Relaxed structures: Bi2OSF2

In Bi2OSF2, one Bi atom in 8 (7-fold site) was replaced by Ti, Sn or Sb. All runs used one cell of 24 atoms, in which the atoms and the lattice relaxed.

Bi2OSF2 (Pmc21), relaxed in r2SCAN+D3(BJ) (our DFT code):
{"group": "Pmc2_1", "cell": {"a": 3.777, "b": 7.64, "c": 7.133}, "sites": [["Bi", "2a", 0, 0.1129, 0.5031], ["Bi", "2b", 0.5, 0.3567, 0.1188], ["F", "2a", 0, 0.4352, 0.9198], ["F", "2b", 0.5, 0.3107, 0.4731], ["O", "2a", 0, 0.2008, 0.2141], ["S", "2b", 0.5, 0.1044, 0.8694]]}

Bi2OSF2 (Pmc21), relaxed in rVV10 (our DFT code):
{"group": "Pmc2_1", "cell": {"a": 3.826, "b": 7.748, "c": 7.169}, "sites": [["Bi", "2a", 0, 0.1122, 0.5083], ["Bi", "2b", 0.5, 0.3591, 0.118], ["F", "2a", 0, 0.4344, 0.9107], ["F", "2b", 0.5, 0.3153, 0.4805], ["O", "2a", 0, 0.2003, 0.2126], ["S", "2b", 0.5, 0.1037, 0.8683]]}

Bi2OSF2 (Pmc21), relaxed in HSE06+D3(BJ) (our DFT code):
{"group": "Pmc2_1", "cell": {"a": 3.734, "b": 7.69, "c": 6.964}, "sites": [["Bi", "2a", 0, 0.1171, 0.511], ["Bi", "2b", 0.5, 0.3533, 0.1151], ["F", "2a", 0, 0.4253, 0.9037], ["F", "2b", 0.5, 0.3156, 0.4803], ["O", "2a", 0, 0.2033, 0.2164], ["S", "2b", 0.5, 0.096, 0.872]]}

Bi2OSF2 (Pmc21), relaxed in LDA (CP2K):
{"group": "Pmc2_1", "cell": {"a": 3.757, "b": 7.494, "c": 7.05}, "sites": [["Bi", "2a", 0, 0.1057, 0.5091], ["Bi", "2b", 0.5, 0.3629, 0.1222], ["F", "2a", 0, 0.4393, 0.9159], ["F", "2b", 0.5, 0.3125, 0.476], ["O", "2a", 0, 0.1953, 0.2094], ["S", "2b", 0.5, 0.1089, 0.8657]]}

Ti substituting for Bi (7-fold site) in Bi2OSF2 (Pmc21), 1 in 8, spin-polarized, relaxed in r2SCAN+D3(BJ) (our DFT code):
24
Lattice="7.4352 0 0 0 -7.8732 -0.5607 -3.7176 -0.541 -6.9508" pbc="T T T"
Bi 0.021 -7.158 -7.408
Bi 3.696 -7.158 -7.408
F 1.859 -5.679 -7.167
Bi -1.859 -3.242 -6.381
Bi 1.859 -3.292 -6.269
O -0.096 -2.279 -5.303
O 3.814 -2.279 -5.303
F -0.543 -5.075 -5.028
F 4.26 -5.075 -5.028
S 1.859 -7.797 -4.881
S -1.859 -7.673 -4.816
Ti 5.576 -5.476 -3.558
Bi 1.859 -5.572 -3.465
F 5.576 -3.53 -3.315
Bi -0.043 -1.567 -3.321
Bi 3.76 -1.567 -3.321
F 1.859 -3.005 -3.234
O -0.384 -5.876 -2.544
O 4.102 -5.876 -2.544
S 1.859 -0.409 -0.926
F 1.859 -5.129 -0.766
F -0.141 -3.044 -0.809
F 3.859 -3.044 -0.809
S 5.576 -0.498 -0.754

Ti substituting for Bi (7-fold site) in Bi2OSF2 (Pmc21), 1 in 8, spin-polarized, relaxed in rVV10 (our DFT code):
24
Lattice="7.5322 0 0 0 -7.9791 -0.5524 -3.7661 -0.5367 -7.0088" pbc="T T T"
Bi 0.024 -7.264 -7.414
Bi 3.743 -7.264 -7.414
F 1.883 -5.734 -7.183
Bi -1.883 -3.316 -6.462
Bi 1.883 -3.328 -6.326
O -0.065 -2.304 -5.365
O 3.832 -2.304 -5.365
F -0.546 -5.134 -5.081
F 4.312 -5.134 -5.081
S 1.883 -7.878 -4.897
S -1.883 -7.769 -4.841
Ti 5.649 -5.534 -3.569
Bi 1.883 -5.617 -3.458
F 5.649 -3.548 -3.33
Bi -0.044 -1.603 -3.327
Bi 3.81 -1.603 -3.327
F 1.883 -3.071 -3.226
O -0.397 -5.938 -2.556
O 4.163 -5.938 -2.556
F -0.093 -3.069 -0.878
F 3.859 -3.069 -0.878
S 1.883 -0.408 -0.935
S 5.649 -0.503 -0.782
F 1.883 -5.188 -0.737

Ti substituting for Bi (7-fold site) in Bi2OSF2 (Pmc21), 1 in 8, spin-polarized, relaxed in HSE06+D3(BJ) (our DFT code):
24
Lattice="7.3766 0 0 0 -7.8376 -0.5466 -3.6883 -0.5311 -6.8794" pbc="T T T"
Bi 0.02 -7.136 -7.314
Bi 3.668 -7.136 -7.314
F 1.844 -5.656 -7.063
Bi -1.844 -3.204 -6.319
Bi 1.844 -3.259 -6.208
O -0.107 -2.244 -5.254
O 3.796 -2.244 -5.254
F -0.528 -5.05 -4.965
F 4.216 -5.05 -4.965
S 1.844 -7.758 -4.828
S -1.844 -7.629 -4.764
Ti 5.532 -5.447 -3.507
Bi 1.844 -5.556 -3.417
F 5.532 -3.516 -3.267
Bi -0.042 -1.539 -3.278
Bi 3.73 -1.539 -3.278
F 1.844 -2.98 -3.22
O -0.386 -5.862 -2.504
O 4.074 -5.862 -2.504
S 1.844 -0.414 -0.933
F -0.153 -3.018 -0.819
F 3.841 -3.018 -0.819
S 5.532 -0.503 -0.756
F 1.844 -5.124 -0.737

Sn substituting for Bi (7-fold site) in Bi2OSF2 (Pmc21), 1 in 8, spin-polarized, relaxed in r2SCAN+D3(BJ) (our DFT code):
24
Lattice="7.5971 0 0 0 -7.6912 -0.1979 -3.7986 -0.1782 -7.0394" pbc="T T T"
Bi -0.024 -6.974 -7.109
Bi 3.822 -6.974 -7.109
Bi 1.899 -2.986 -6.266
Bi -1.899 -2.895 -6.202
O -0.076 -1.67 -5.501
O 3.875 -1.67 -5.501
F 0.417 -4.474 -4.683
F 3.381 -4.474 -4.683
S 1.899 -7.143 -4.56
S -1.899 -7.005 -4.575
F -1.899 -2.657 -3.638
F 1.899 -2.503 -3.593
Bi -0.034 -1.073 -3.456
Bi 3.833 -1.073 -3.456
Bi 1.899 -5.017 -3.03
Sn 5.698 -5.29 -2.686
O -0.076 -6.082 -2.17
O 3.875 -6.082 -2.17
S 1.899 -0.709 -0.893
S 5.698 -0.688 -0.869
F -0.029 -3.224 -0.583
F 3.828 -3.224 -0.583
F 1.899 -5.299 -0.36
F 5.698 -5.176 -0.403

Sn substituting for Bi (7-fold site) in Bi2OSF2 (Pmc21), 1 in 8, spin-polarized, relaxed in rVV10 (our DFT code):
24
Lattice="7.6907 0 0 0 -7.7644 -0.2386 -3.8454 -0.2152 -7.1169" pbc="T T T"
Bi -0.005 -7.074 -7.199
Bi 3.85 -7.074 -7.199
Bi 1.923 -3.093 -6.344
Bi -1.923 -2.983 -6.334
O -0.075 -1.721 -5.568
O 3.92 -1.721 -5.568
F 0.408 -4.54 -4.817
F 3.438 -4.54 -4.817
S -1.923 -7.096 -4.684
S 1.923 -7.242 -4.633
F 5.768 -2.85 -3.583
F 1.923 -2.582 -3.568
Bi -0.037 -1.12 -3.477
Bi 3.883 -1.12 -3.477
Bi 1.923 -5.083 -3.052
Sn 5.768 -5.26 -2.813
O -0.072 -6.116 -2.235
O 3.917 -6.116 -2.235
S 1.923 -0.698 -0.926
S 5.768 -0.695 -0.891
F -0.007 -3.233 -0.655
F 3.853 -3.233 -0.655
F 1.923 -5.288 -0.374
F 5.768 -5.193 -0.361

Sn substituting for Bi (7-fold site) in Bi2OSF2 (Pmc21), 1 in 8, spin-polarized, relaxed in HSE06+D3(BJ) (our DFT code):
24
Lattice="7.5274 0 0 0 -7.6912 -0.2038 -3.7637 -0.1868 -6.9183" pbc="T T T"
Bi -0.02 -6.962 -6.965
Bi 3.783 -6.962 -6.965
Bi 1.882 -2.98 -6.206
Bi -1.882 -2.876 -6.112
O -0.083 -1.694 -5.396
O 3.847 -1.694 -5.396
F 0.394 -4.52 -4.641
F 3.37 -4.52 -4.641
S 1.882 -7.184 -4.48
S -1.882 -7.058 -4.499
F -1.882 -2.709 -3.528
F 1.882 -2.537 -3.493
Bi -0.032 -1.102 -3.36
Bi 3.795 -1.102 -3.36
Bi 1.882 -5.037 -2.995
Sn 5.646 -5.296 -2.683
O -0.077 -6.073 -2.132
O 3.84 -6.073 -2.132
S 1.882 -0.67 -0.874
S 5.646 -0.653 -0.85
F -0.049 -3.165 -0.663
F 3.812 -3.165 -0.663
F 5.646 -5.156 -0.382
F 1.882 -5.273 -0.328

Sn substituting for Bi (7-fold site) in Bi2OSF2 (Pmc21), 1 in 8, spin-polarized, relaxed in LDA (CP2K):
24
Lattice="7.5312 0 0 0 -7.4921 -0.1985 -3.7656 -0.1752 -7.0013" pbc="T T T"
Bi -0.008 -6.86 -7.054
Bi 3.773 -6.86 -7.054
Bi 1.883 -2.956 -6.167
Bi -1.883 -2.907 -6.168
O -0.059 -1.585 -5.502
O 3.825 -1.585 -5.502
S 1.883 -6.889 -4.562
S -1.883 -6.754 -4.611
F 0.346 -4.32 -4.626
F 3.42 -4.32 -4.626
F 5.648 -2.664 -3.56
F 1.883 -2.416 -3.58
Bi -0.04 -0.966 -3.419
Bi 3.805 -0.966 -3.419
Bi 1.883 -4.852 -2.924
Sn 5.648 -5.056 -2.698
O -0.087 -5.97 -2.211
O 3.853 -5.97 -2.211
S 1.883 -0.741 -0.929
S 5.648 -0.742 -0.901
F 0.02 -3.194 -0.571
F 3.746 -3.194 -0.571
F 1.883 -5.138 -0.384
F 5.648 -5.034 -0.394

Sb substituting for Bi (7-fold site) in Bi2OSF2 (Pmc21), 1 in 8, relaxed in r2SCAN+D3(BJ) (our DFT code) (doubtful):
24
Lattice="7.5732 0 0 0 -7.7538 -0.0557 -3.7866 -0.0511 -7.0558" pbc="T T T"
Bi 0.001 -6.936 -7.004
Bi 3.786 -6.936 -7.004
Bi -1.893 -2.835 -6.266
Bi 1.893 -2.801 -6.182
O 0.044 -1.585 -5.524
O 3.743 -1.585 -5.524
S -1.893 -6.97 -4.464
F 0.389 -4.419 -4.455
F 3.398 -4.419 -4.455
S 1.893 -7.066 -4.428
F -1.893 -2.4 -3.769
F 1.893 -2.445 -3.567
Bi -0.034 -0.953 -3.468
Bi 3.821 -0.953 -3.468
Bi 1.893 -4.945 -2.925
Sb 5.68 -5.221 -2.548
O -0.182 -6.187 -2.043
O 3.969 -6.187 -2.043
S 5.68 -0.785 -0.888
S 1.893 -0.723 -0.875
F 0.119 -3.309 -0.589
F 3.668 -3.309 -0.589
F 5.68 -5.252 -0.25
F 1.893 -5.414 -0.236

Sb substituting for Bi (7-fold site) in Bi2OSF2 (Pmc21), 1 in 8, relaxed in rVV10 (our DFT code):
24
Lattice="7.6581 0 0 0 -7.8184 -0.0948 -3.829 -0.0866 -7.1244" pbc="T T T"
Bi 0.007 -7.037 -7.087
Bi 3.822 -7.037 -7.087
Bi -1.915 -2.886 -6.315
Bi 1.915 -2.935 -6.28
O 0.006 -1.612 -5.596
O 3.823 -1.612 -5.596
S -1.915 -7.027 -4.565
F 0.369 -4.463 -4.56
F 3.46 -4.463 -4.56
S 1.915 -7.147 -4.519
F -1.915 -2.512 -3.763
F 1.915 -2.502 -3.543
Bi -0.032 -0.987 -3.484
Bi 3.861 -0.987 -3.484
Bi 1.915 -5.017 -2.944
Sb 5.744 -5.242 -2.668
O -0.166 -6.23 -2.121
O 3.995 -6.23 -2.121
S 5.744 -0.796 -0.908
S 1.915 -0.735 -0.917
F 0.045 -3.337 -0.614
F 3.785 -3.337 -0.614
F 1.915 -5.408 -0.273
F 5.744 -5.289 -0.21

Sb substituting for Bi (7-fold site) in Bi2OSF2 (Pmc21), 1 in 8, relaxed in HSE06+D3(BJ) (our DFT code):
24
Lattice="7.5114 0 0 0 -7.7758 -0.0427 -3.7557 -0.0406 -6.9028" pbc="T T T"
Bi 0.007 -6.908 -6.795
Bi 3.748 -6.908 -6.795
Bi -1.878 -2.824 -6.185
Bi 1.878 -2.759 -6.055
O 0.066 -1.611 -5.39
O 3.689 -1.611 -5.39
F 0.388 -4.485 -4.403
F 3.368 -4.485 -4.403
S -1.878 -7.058 -4.337
S 1.878 -7.126 -4.3
F -1.878 -2.421 -3.636
F 1.878 -2.493 -3.464
Bi -0.03 -0.989 -3.34
Bi 3.785 -0.989 -3.34
Bi 1.878 -4.978 -2.859
Sb 5.634 -5.25 -2.513
O -0.173 -6.189 -1.974
O 3.929 -6.189 -1.974
S 5.634 -0.734 -0.855
S 1.878 -0.66 -0.832
F 0.186 -3.248 -0.715
F 3.57 -3.248 -0.715
F 5.634 -5.236 -0.228
F 1.878 -5.383 -0.134

Sb substituting for Bi (7-fold site) in Bi2OSF2 (Pmc21), 1 in 8, relaxed in LDA (CP2K):
24
Lattice="7.509 0 0 0 -7.5593 -0.0818 -3.7545 -0.074 -6.9938" pbc="T T T"
Bi 0.001 -6.844 -6.94
Bi 3.754 -6.844 -6.94
Bi -1.877 -2.819 -6.157
Bi 1.877 -2.851 -6.118
O -0.009 -1.513 -5.513
O 3.763 -1.513 -5.513
S 1.877 -6.861 -4.452
S -1.877 -6.745 -4.493
F 0.312 -4.285 -4.425
F 3.443 -4.285 -4.425
F -1.877 -2.406 -3.7
F 1.877 -2.381 -3.552
Bi -0.036 -0.885 -3.408
Bi 3.79 -0.885 -3.408
Bi 1.877 -4.825 -2.834
Sb 5.632 -5.02 -2.583
O -0.144 -6.065 -2.102
O 3.899 -6.065 -2.102
S 1.877 -0.759 -0.926
S 5.632 -0.806 -0.902
F 0.029 -3.269 -0.566
F 3.725 -3.269 -0.566
F 1.877 -5.237 -0.289
F 5.632 -5.139 -0.242
